Relaxed structures: ScInGaCrO6

In ScInGaCrO6, every Cr atom was replaced by Ti, Co or Ni. Each began in the structure of ScInGaCrO6, and the atoms and the lattice relaxed within its symmetry.

ScInGaCrO6 (R3), spin-polarized, relaxed in r2SCAN:
{"group": "R3", "cell": {"a": 5.188, "c": 14.038}, "sites": [["Cr", "3a", 0, 0, 0.5093], ["Ga", "3a", 0, 0, 0.2046], ["In", "3a", 0, 0, 0.7186], ["O", "9b", 0.0227, 0.6375, 0.7737], ["O", "9b", 0.033, 0.3554, 0.2653], ["Sc", "3a", 0, 0, 0.9965]]}

ScInGaCrO6 (R3), spin-polarized, relaxed in r2SCAN+rVV10:
{"group": "R3", "cell": {"a": 5.178, "c": 13.987}, "sites": [["Cr", "3a", 0, 0, 0.4908], ["Ga", "3a", 0, 0, 0.7952], ["In", "3a", 0, 0, 0.2812], ["O", "9b", 0.011, 0.3112, 0.4014], ["O", "9b", 0.0521, 0.6963, 0.5597], ["Sc", "3a", 0, 0, 0.0036]]}

ScInGaCrO6 (R3), spin-polarized, relaxed in PBE0:
{"group": "R3", "cell": {"a": 5.18, "c": 14.019}, "sites": [["Cr", "3a", 0, 0, 0.4907], ["Ga", "3a", 0, 0, 0.7951], ["In", "3a", 0, 0, 0.2812], ["O", "9b", 0.0102, 0.3104, 0.4015], ["O", "9b", 0.0511, 0.6951, 0.5598], ["Sc", "3a", 0, 0, 0.0031]]}

ScInGaTiO6 (R3), spin-polarized, relaxed in PBEsol:
{"group": "R3", "cell": {"a": 5.242, "c": 14.152}, "sites": [["Ga", "3a", 0, 0, 0.7925], ["In", "3a", 0, 0, 0.2777], ["O", "9b", 0.0067, 0.3123, 0.4019], ["O", "9b", 0.063, 0.7109, 0.5604], ["Sc", "3a", 0, 0, 0.0034], ["Ti", "3a", 0, 0, 0.4935]]}

ScInGaTiO6 (R3), spin-polarized, relaxed in r2SCAN+rVV10:
{"group": "R3", "cell": {"a": 5.252, "c": 13.955}, "sites": [["Ga", "3a", 0, 0, 0.7924], ["In", "3a", 0, 0, 0.2857], ["O", "9b", 0.0139, 0.3177, 0.3996], ["O", "9b", 0.0496, 0.6839, 0.559], ["Sc", "3a", 0, 0, 0.0036], ["Ti", "3a", 0, 0, 0.4963]]}

ScInGaTiO6 (R3), spin-polarized, relaxed in HSE06:
{"group": "R3", "cell": {"a": 5.251, "c": 14.019}, "sites": [["Ga", "3a", 0, 0, 0.7928], ["In", "3a", 0, 0, 0.2855], ["O", "9b", 0.0135, 0.3173, 0.3997], ["O", "9b", 0.049, 0.6827, 0.5594], ["Sc", "3a", 0, 0, 0.0028], ["Ti", "3a", 0, 0, 0.4955]]}

ScInGaCoO6 (R3), relaxed in PBEsol:
{"group": "R3", "cell": {"a": 5.116, "c": 13.872}, "sites": [["Co", "3a", 0, 0, 0.4876], ["Ga", "3a", 0, 0, 0.796], ["In", "3a", 0, 0, 0.2773], ["O", "9b", 0.0039, 0.3007, 0.4038], ["O", "9b", 0.0559, 0.7126, 0.5593], ["Sc", "3a", 0, 0, 0.004]]}

ScInGaCoO6 (R3), relaxed in r2SCAN+rVV10:
{"group": "R3", "cell": {"a": 5.113, "c": 13.867}, "sites": [["Co", "3a", 0, 0, 0.5121], ["Ga", "3a", 0, 0, 0.2037], ["In", "3a", 0, 0, 0.7216], ["O", "9b", 0.012, 0.6246, 0.7742], ["O", "9b", 0.037, 0.3634, 0.2634], ["Sc", "3a", 0, 0, 0.9959]]}

ScInGaCoO6 (R3), relaxed in PBE0:
{"group": "R3", "cell": {"a": 5.112, "c": 13.891}, "sites": [["Co", "3a", 0, 0, 0.5122], ["Ga", "3a", 0, 0, 0.2037], ["In", "3a", 0, 0, 0.7214], ["O", "9b", 0.0124, 0.6263, 0.7743], ["O", "9b", 0.0374, 0.3645, 0.2632], ["Sc", "3a", 0, 0, 0.9962]]}

ScInGaCoO6 (R3), relaxed in HSE06:
{"group": "R3", "cell": {"a": 5.113, "c": 13.895}, "sites": [["Co", "3a", 0, 0, 0.4878], ["Ga", "3a", 0, 0, 0.7964], ["In", "3a", 0, 0, 0.2786], ["O", "9b", 0.0063, 0.3022, 0.4034], ["O", "9b", 0.0527, 0.707, 0.559], ["Sc", "3a", 0, 0, 0.0038]]}

ScInGaNiO6 (R3), spin-polarized, relaxed in PBEsol:
{"group": "R3", "cell": {"a": 5.147, "c": 13.939}, "sites": [["Ga", "3a", 0, 0, 0.7957], ["In", "3a", 0, 0, 0.2797], ["Ni", "3a", 0, 0, 0.4894], ["O", "9b", 0.008, 0.3065, 0.4023], ["O", "9b", 0.0554, 0.7045, 0.5595], ["Sc", "3a", 0, 0, 0.0041]]}

ScInGaNiO6 (R3), spin-polarized, relaxed in r2SCAN+rVV10:
{"group": "R3", "cell": {"a": 5.144, "c": 13.93}, "sites": [["Ga", "3a", 0, 0, 0.7959], ["In", "3a", 0, 0, 0.2807], ["Ni", "3a", 0, 0, 0.4898], ["O", "9b", 0.0108, 0.3089, 0.4018], ["O", "9b", 0.0538, 0.7011, 0.5593], ["Sc", "3a", 0, 0, 0.0043]]}

ScInGaTiO6 (R3), held on the lattice of ScInGaCrO6, spin-polarized, relaxed in PBEsol:
{"group": "R3", "cell": {"a": 5.18, "c": 13.989}, "sites": [["Ga", "3a", 0, 0, 0.2074], ["In", "3a", 0, 0, 0.7212], ["O", "9b", 0.0209, 0.6271, 0.7727], ["O", "9b", 0.0293, 0.3539, 0.2656], ["Sc", "3a", 0, 0, 0.9964], ["Ti", "3a", 0, 0, 0.5063]]}

ScInGaTiO6 (R3), held on the lattice of ScInGaCrO6, spin-polarized, relaxed in r2SCAN+rVV10:
{"group": "R3", "cell": {"a": 5.178, "c": 13.988}, "sites": [["Ga", "3a", 0, 0, 0.7933], ["In", "3a", 0, 0, 0.2862], ["O", "9b", 0.0146, 0.3185, 0.3994], ["O", "9b", 0.0498, 0.6843, 0.559], ["Sc", "3a", 0, 0, 0.0036], ["Ti", "3a", 0, 0, 0.4958]]}

ScInGaTiO6 (R3), held on the lattice of ScInGaCrO6, spin-polarized, relaxed in HSE06:
{"group": "R3", "cell": {"a": 5.18, "c": 14.023}, "sites": [["Ga", "3a", 0, 0, 0.2064], ["In", "3a", 0, 0, 0.7141], ["O", "9b", 0.0168, 0.7159, 0.1073], ["O", "9b", 0.0294, 0.3487, 0.2671], ["Sc", "3a", 0, 0, 0.9971], ["Ti", "3a", 0, 0, 0.5049]]}
